Relaxed structures: MoPd6Zn

In MoPd6Zn, one Mo atom in 4 was replaced by Nb or W. All runs used one cell of 32 atoms, in which the atoms and the lattice relaxed.

MoPd6Zn (P4/mmm), relaxed in GAM (VASP):
{"group": "P4/mmm", "cell": {"a": 3.954, "c": 7.949}, "sites": [["Mo", "1a", 0, 0, 0], ["Pd", "1c", 0.5, 0.5, 0], ["Pd", "1d", 0.5, 0.5, 0.5], ["Pd", "4i", 0, 0.5, 0.245], ["Zn", "1b", 0, 0, 0.5]]}

MoPd6Zn (P4/mmm), relaxed in r2SCAN+rVV10+SOC (our DFT code):
{"group": "P4/mmm", "cell": {"a": 3.872, "c": 7.737}, "sites": [["Mo", "1a", 0, 0, 0], ["Pd", "1c", 0.5, 0.5, 0], ["Pd", "1d", 0.5, 0.5, 0.5], ["Pd", "4i", 0, 0.5, 0.246], ["Zn", "1b", 0, 0, 0.5]]}

MoPd6Zn (P4/mmm), relaxed in HSE06 (our DFT code):
{"group": "P4/mmm", "cell": {"a": 3.873, "c": 7.821}, "sites": [["Mo", "1a", 0, 0, 0], ["Pd", "1c", 0.5, 0.5, 0], ["Pd", "1d", 0.5, 0.5, 0.5], ["Pd", "4i", 0, 0.5, 0.2433], ["Zn", "1b", 0, 0, 0.5]]}

Nb substituting for Mo in MoPd6Zn (P4/mmm), 1 in 4, relaxed in r2SCAN (our DFT code):
{"group": "I4/mmm", "cell": {"a": 7.798, "c": 15.515}, "sites": [["Mo", "2b", 0, 0, 0.5], ["Mo", "4c", 0, 0.5, 0], ["Nb", "2a", 0, 0, 0], ["Pd", "8f", 0.25, 0.25, 0.25], ["Pd", "8h", 0.2485, 0.2485, 0.5], ["Pd", "16n", 0, 0.2496, 0.3772], ["Pd", "16n", 0, 0.2515, 0.1231], ["Zn", "4d", 0, 0.5, 0.25], ["Zn", "4e", 0, 0, 0.2491]]}

Nb substituting for Mo in MoPd6Zn (P4/mmm), 1 in 4, relaxed in PBEsol (our DFT code):
{"group": "I4/mmm", "cell": {"a": 7.75, "c": 15.389}, "sites": [["Mo", "2b", 0, 0, 0.5], ["Mo", "4c", 0, 0.5, 0], ["Nb", "2a", 0, 0, 0], ["Pd", "8f", 0.25, 0.25, 0.25], ["Pd", "8h", 0.2486, 0.2486, 0.5], ["Pd", "16n", 0, 0.2496, 0.3772], ["Pd", "16n", 0, 0.2516, 0.1232], ["Zn", "4d", 0, 0.5, 0.25], ["Zn", "4e", 0, 0, 0.2492]]}

Nb substituting for Mo in MoPd6Zn (P4/mmm), 1 in 4, relaxed in GAM (VASP):
{"group": "I4/mmm", "cell": {"a": 7.925, "c": 15.892}, "sites": [["Mo", "2b", 0, 0, 0.5], ["Mo", "4c", 0, 0.5, 0], ["Nb", "2a", 0, 0, 0], ["Pd", "8f", 0.25, 0.25, 0.25], ["Pd", "8h", 0.2491, 0.2491, 0.5], ["Pd", "16n", 0, 0.2498, 0.3775], ["Pd", "16n", 0, 0.251, 0.1228], ["Zn", "4d", 0, 0.5, 0.25], ["Zn", "4e", 0, 0, 0.2496]]}

Nb substituting for Mo in MoPd6Zn (P4/mmm), 1 in 4, relaxed in HSE06 (our DFT code):
{"group": "I4/mmm", "cell": {"a": 7.776, "c": 15.588}, "sites": [["Mo", "2b", 0, 0, 0.5], ["Mo", "4c", 0, 0.5, 0], ["Nb", "2a", 0, 0, 0], ["Pd", "8f", 0.25, 0.25, 0.25], ["Pd", "8h", 0.2485, 0.2485, 0.5], ["Pd", "16n", 0, 0.2494, 0.3784], ["Pd", "16n", 0, 0.2515, 0.1219], ["Zn", "4d", 0, 0.5, 0.25], ["Zn", "4e", 0, 0, 0.2492]]}

W substituting for Mo in MoPd6Zn (P4/mmm), 1 in 4, relaxed in r2SCAN (our DFT code):
{"group": "I4/mmm", "cell": {"a": 7.777, "c": 15.537}, "sites": [["Mo", "2b", 0, 0, 0.5], ["Mo", "4c", 0, 0.5, 0], ["Pd", "8f", 0.25, 0.25, 0.25], ["Pd", "8h", 0.2494, 0.2494, 0], ["Pd", "16n", 0, 0.2492, 0.1225], ["Pd", "16n", 0, 0.2502, 0.3775], ["W", "2a", 0, 0, 0], ["Zn", "4d", 0, 0.5, 0.25], ["Zn", "4e", 0, 0, 0.2504]]}

W substituting for Mo in MoPd6Zn (P4/mmm), 1 in 4, relaxed in PBEsol (our DFT code):
{"group": "I4/mmm", "cell": {"a": 7.731, "c": 15.415}, "sites": [["Mo", "2b", 0, 0, 0.5], ["Mo", "4c", 0, 0.5, 0], ["Pd", "8f", 0.25, 0.25, 0.25], ["Pd", "8h", 0.2496, 0.2496, 0], ["Pd", "16n", 0, 0.2494, 0.1225], ["Pd", "16n", 0, 0.2502, 0.3774], ["W", "2a", 0, 0, 0], ["Zn", "4d", 0, 0.5, 0.25], ["Zn", "4e", 0, 0, 0.2504]]}

W substituting for Mo in MoPd6Zn (P4/mmm), 1 in 4, relaxed in GAM (VASP):
{"group": "I4/mmm", "cell": {"a": 7.907, "c": 15.883}, "sites": [["Mo", "2b", 0, 0, 0.5], ["Mo", "4c", 0, 0.5, 0], ["Pd", "8f", 0.25, 0.25, 0.25], ["Pd", "8h", 0.249, 0.249, 0], ["Pd", "16n", 0, 0.2488, 0.1222], ["Pd", "16n", 0, 0.2504, 0.3777], ["W", "2a", 0, 0, 0], ["Zn", "4d", 0, 0.5, 0.25], ["Zn", "4e", 0, 0, 0.2502]]}

W substituting for Mo in MoPd6Zn (P4/mmm), 1 in 4, relaxed in r2SCAN+rVV10+SOC (our DFT code):
{"group": "I4/mmm", "cell": {"a": 7.747, "c": 15.467}, "sites": [["Mo", "2b", 0, 0, 0.5], ["Mo", "4c", 0, 0.5, 0], ["Pd", "8f", 0.25, 0.25, 0.25], ["Pd", "8h", 0.2495, 0.2495, 0], ["Pd", "16n", 0, 0.2493, 0.1228], ["Pd", "16n", 0, 0.2502, 0.3771], ["W", "2a", 0, 0, 0], ["Zn", "4d", 0, 0.5, 0.25], ["Zn", "4e", 0, 0, 0.2504]]}

W substituting for Mo in MoPd6Zn (P4/mmm), 1 in 4, relaxed in HSE06 (our DFT code):
{"group": "I4/mmm", "cell": {"a": 7.756, "c": 15.607}, "sites": [["Mo", "2b", 0, 0, 0.5], ["Mo", "4c", 0, 0.5, 0], ["Pd", "8f", 0.25, 0.25, 0.25], ["Pd", "8h", 0.2494, 0.2494, 0], ["Pd", "16n", 0, 0.2494, 0.1215], ["Pd", "16n", 0, 0.2501, 0.3786], ["W", "2a", 0, 0, 0], ["Zn", "4d", 0, 0.5, 0.25], ["Zn", "4e", 0, 0, 0.2503]]}
